Crystal record: Sn4SSe7 (P3m1)

Sn4SSe7 was derived from Mo4SSe7 (P3m1; itself made from MoSe2 by substitution) by replacing Mo by Sn.

Method
We optimised the atoms and lattice with plane-wave PBE+D3(BJ) in VASP, keeping the symmetry. We then ran r2SCAN (VASP) on the result.

Computing times, on virtual CPUs of a shared server
Method | k-points | One run
PBE+D3(BJ) (VASP) | 11×11×1 | 4.8 min on 1 CPU
r2SCAN (VASP) | 11×11×1 | 24 min on 2 CPUs
One run is the wall time to compute the 12-atom cell from scratch, at fixed geometry with those k-points, plus any analysis of its bands, orbitals and charges, which differs between methods.

The cell's proportions changed by 29% as it relaxed. A machine-learned potential finds that this structure, once disturbed, distorts and gains at least 199 meV per atom. The density of states is a broadened average over interpolated bands, and can be 20% or more from the value at the Fermi level itself. The formation energy's elemental references include the S8 molecule.

Structure
The crystal is trigonal (P3m1). Its primitive cell in POSCAR format:
Sn4SSe7
1.0
-1.9051 3.2997 0
-1.9051 -3.2997 0
0 0 22.8752
S Se Sn
1 7 4
Direct
0.3333 0.6667 0.3034
0.3333 0.6667 0.4507
0.6667 0.3333 0.2012
0.6667 0.3333 0.049
0.3333 0.6667 0.953
0.6667 0.3333 0.6989
0.3333 0.6667 0.8001
0.6667 0.3333 0.5457
0.6667 0.3333 0.3723
0.3333 0.6667 0.1267
0.6667 0.3333 0.8759
0.3333 0.6667 0.6231

Properties
Method | Formation energy (eV/atom) | Volume per atom (Å³) | Density of states within 0.4 eV of E_F (states/eV per atom)
PBE+D3(BJ) | −0.186 | 23.97 | 0.39
r2SCAN | n/a | n/a | 0.35

It has no band gap in PBE+D3(BJ), and the states at the Fermi level are mainly Se p. With 14×14×2 k-points in place of 11×11×1, PBE+D3(BJ) gives a density of states within 0.4 eV of E_F of 0.45 states/eV per atom. Local-orbital optB88-vdW in the program CP2K disagrees on the volume per atom, giving 26.00 Å³.